Tetragonal CsAgBr2I from first principles

CsAgBr2I was modelled from CsAgBr2Cl (I4/mmm) by replacing Cl by I.

The geometry is from r2SCAN (VASP, 520 eV cutoff) under symmetry constraints. Single-point runs followed with TASK (VASP). Values from PBEsol (GPAW) and the machine-learned potential MACE-MPA-0 follow a separate relaxation.

Computing times, on virtual CPUs of a shared Intel Xeon server
Method | k-points | One run
r2SCAN (VASP) | 5×5×5 | not given
PBEsol (GPAW) | 5×5×5 | not given
rSCAN (Quantum ESPRESSO) | 5×5×5 | 7.8 min on 12 CPUs
TASK (VASP) | 5×5×5 | not given
HSE06 (Quantum ESPRESSO) | 3×3×3 | 26 min on 16 CPUs
MACE-MPA-0 | n/a | under 1 s on 1 CPU
One run is the wall time to compute the 10-atom cell from scratch, at fixed geometry with those k-points, plus any analysis of its bands, orbitals and charges, which differs between methods.

The formation energy's elemental references include the Br2 molecule and the I2 molecule. Optical values are for the mean permittivity over polarisations, from direct transitions, broadened by 0.1 eV or more, and lack excitons, local fields and phonons. They have a k-mesh of their own (8×8×8), which can leave them a few per cent off. Free electrons have Gaussian fillings of 0.2 eV here, and an assumed damping of 0.1 eV. In tests on known metals, the reflectance of orange or red light was typically 5 points off, but up to 30 in coloured ones such as copper and gold. A good reflector's index mostly follows from the damping, and can be several times off. In tests on known crystals, the index and extinction at 193 nm were typically 0.1 off, and at times 0.6. TASK is a meta-GGA for band gaps, whose exchange depends strongly on the kinetic energy density, with LDA correlation.

The crystal is tetragonal, I4/mmm (No. 139), with a = 7.779 Å, c = 11.462 Å. Its sites are I 4e (0, 0, 0.2604); Br 8h (0.244, 0.244, 0); Ag 2a (0, 0, 0), 2b (0, 0, 1/2); Cs 4d (0, 1/2, 1/4). Ag has 4 Br at 2.68 to 2.82 and 2 I at 2.75 to 2.98 Å.

At 0 K, MACE-MPA-0 finds a vibration that is very soft or unstable. Local-orbital PBEsol in the program SIESTA relaxes the crystal into a higher symmetry, or very nearly so.

Property | Method and value
Formation energy (eV/atom) | r2SCAN gives −1.128, PBEsol gives −1.017, MACE-MPA-0 gives −1.002
Volume per atom (Å³) | r2SCAN gives 34.68, PBEsol gives 32.93, MACE-MPA-0 gives 37.20
Reflectance at 589 nm (%) | r2SCAN gives 19.7, PBEsol gives 10.5, TASK gives 30.4
Refractive index at 589 nm | r2SCAN gives 0.71, PBEsol gives 0.94, TASK gives 0.63
Extinction coefficient at 193 nm | r2SCAN gives 0.57, PBEsol gives 0.90, TASK gives 0.40

It has no band gap in r2SCAN. The hybrid r2SCAN0 in the program VASP has no result, as it ends with partly filled bands, in which exact exchange at long range can trap a run.